Relaxed structures: YSe

One point defect at a time was put into YSe: Y vacancy; Y interstitial; H interstitial. The perfect cell has 32 atoms. Its lattice was held, and the atoms relaxed.

A neutral Y vacancy in YSe (Fm-3m), 32-atom cell, relaxed in r2SCAN (VASP):
{"group": "Im-3m", "cell": {"a": 11.52}, "sites": [["Se", "8c", 0.25, 0.25, 0.25], ["Se", "12d", 0, 0.25, 0.5], ["Se", "12e", 0, 0, 0.247], ["Y", "6b", 0, 0, 0.5], ["Y", "24h", 0, 0.25, 0.25]]}

A neutral Y vacancy in YSe (Fm-3m), 32-atom cell, relaxed in PBEsol (VASP):
{"group": "Im-3m", "cell": {"a": 11.384}, "sites": [["Se", "8c", 0.25, 0.25, 0.25], ["Se", "12d", 0, 0.25, 0.5], ["Se", "12e", 0, 0, 0.2448], ["Y", "6b", 0, 0, 0.5], ["Y", "24h", 0, 0.25, 0.25]]}

A neutral Y interstitial in YSe (Fm-3m), 32-atom cell, relaxed in r2SCAN (VASP):
33
Lattice="-5.7598 5.7598 -5.7598 -5.7598 -5.7598 -5.7598 -5.7598 -5.7598 5.7598" pbc="T T T"
Y -11.57 -0.155 -8.855
Se -8.683 -0.094 -8.675
Se -11.46 -2.959 -8.483
Y -6.67 3.771 -6.669
Se -5.896 -5.402 -5.882
Se -14.418 -2.958 -5.936
Y -11.529 -2.889 -5.859
Se -11.461 -0.001 -5.936
Y -5.77 -2.798 -5.76
Y -8.502 0.211 -5.803
Se -11.707 -5.761 -5.691
Se -8.658 -2.712 -5.691
Se -5.698 -0.173 -5.686
Y -8.856 -5.562 -5.623
Y -5.244 2.345 -5.24
Se -11.654 -2.764 -3.257
Y -3.098 -3.029 -3.086
Y -8.504 2.912 -3.096
Se -11.463 -8.471 -2.887
Se -5.948 -2.956 -2.887
Se -8.565 0.024 -2.915
Se -8.684 -5.735 -2.797
Y -5.644 -0.059 -2.827
Y -2.84 2.745 -2.827
Y -11.57 -5.548 -2.73
Y -8.87 -2.848 -2.73
Se -2.724 -0.175 -2.716
Se -3.257 -2.763 -0.122
Y -5.86 -2.889 0
Y -8.869 -0.157 -0.043
Y -8.598 -5.821 0.123
Se -8.485 -2.96 0.074
Y -5.63 -5.561 2.673

A neutral Y interstitial in YSe (Fm-3m), 32-atom cell, relaxed in PBEsol (VASP):
33
Lattice="-5.692 5.692 -5.692 -5.692 -5.692 -5.692 -5.692 -5.692 5.692" pbc="T T T"
Y -11.437 -0.124 -8.715
Se -8.585 -0.113 -8.575
Se -11.33 -2.919 -8.4
Y -6.622 3.757 -6.617
Se -14.249 -2.921 -5.864
Se -11.328 0 -5.864
Se -5.811 -5.342 -5.8
Y -11.396 -2.853 -5.798
Y -5.705 -2.754 -5.696
Y -8.431 0.17 -5.736
Se -11.566 -5.692 -5.626
Se -8.557 -2.683 -5.626
Se -5.637 -0.152 -5.626
Y -8.765 -5.484 -5.536
Y -5.203 2.338 -5.197
Se -11.503 -2.745 -3.211
Y -3.075 -3.013 -3.063
Y -8.433 2.88 -3.024
Se -11.33 -8.373 -2.856
Se -5.875 -2.919 -2.856
Se -8.444 0.028 -2.884
Y -5.57 -0.068 -2.785
Y -2.797 2.705 -2.785
Se -8.585 -5.664 -2.744
Y -11.438 -5.52 -2.728
Y -8.729 -2.811 -2.728
Se -2.669 -0.196 -2.661
Se -3.215 -2.746 -0.108
Y -5.802 -2.852 -0.004
Y -8.727 -0.126 -0.044
Y -8.487 -5.761 0.13
Se -8.405 -2.92 0.066
Y -5.544 -5.482 2.629

A neutral H interstitial in YSe (Fm-3m), 32-atom cell, relaxed in r2SCAN (VASP):
{"group": "I-43m", "cell": {"a": 11.52}, "sites": [["H", "2a", 0, 0, 0], ["Se", "8c", 0.1364, 0.1364, 0.8636], ["Se", "24g", 0.1234, 0.1234, 0.3668], ["Y", "8c", 0.1144, 0.1144, 0.1144], ["Y", "24g", 0.1158, 0.3745, 0.3745]]}

A neutral H interstitial in YSe (Fm-3m), 32-atom cell, relaxed in PBEsol (VASP):
{"group": "I-43m", "cell": {"a": 11.384}, "sites": [["H", "2a", 0, 0, 0], ["Se", "8c", 0.1361, 0.1361, 0.8639], ["Se", "24g", 0.1234, 0.1234, 0.3668], ["Y", "8c", 0.1146, 0.1146, 0.1146], ["Y", "24g", 0.1161, 0.3743, 0.3743]]}
